Computed properties of IrCo5 (Cmmm)

The starting structure is that of Co (Fm-3m), with 1/6 of the Co replaced by Ir in one ordered arrangement.

VASP relaxed the cell in PBEsol, with PBE PAW potentials (Co, Ir), a 450 eV cutoff, Gaussian smearing of 0.1 eV. A copy was also relaxed with the machine-learned potential MACE-MPA-0.

Computing times, on virtual CPUs of a shared server
Method | k-points | One run
PBEsol (VASP) | 11×11×10 | 3.1 min on 12 CPUs
MACE-MPA-0 | n/a | under 1 s on 1 CPU
One run is the wall time to compute the 6-atom cell from scratch, at fixed geometry with those k-points, plus any analysis of its bands, orbitals and charges, which differs between methods.

The density of states is a broadened average over interpolated bands, and can be 20% or more from the value at the Fermi level itself. Bulk IrCo5 was computed with parallel spins. At its relaxed geometry under PBEsol, one antiparallel start ends about 75 meV per magnetic atom higher, and no other order was tried.

Property | PBEsol | MACE-MPA-0
Formation energy (eV/atom) | 0.047 | 0.038
Spin moment per atom (μB) | 1.32 | n/a
Volume per atom (Å³) | 11.03 | 11.66
Bulk modulus (GPa) | n/a | 212
Density of states at E_F (states/eV per atom) | 1.44 | n/a

It has no band gap in PBEsol, and the states at the Fermi level are mainly Co d.

At 0 K, MACE-MPA-0 finds no imaginary vibration in a supercell of 48 atoms. In PBEsol it is unstable against its elements.

The crystal is orthorhombic (Cmmm). Its primitive cell in extended XYZ format, in Å:
6
Lattice="1.7727 -5.2594 0 1.7727 5.2594 0 0 0 3.55" pbc="T T T"
Co 1.773 -3.462 0
Co 1.773 1.799 1.775
Co 1.773 -1.799 1.775
Co 0 0 1.775
Co 1.773 3.462 0
Ir 1.773 0 0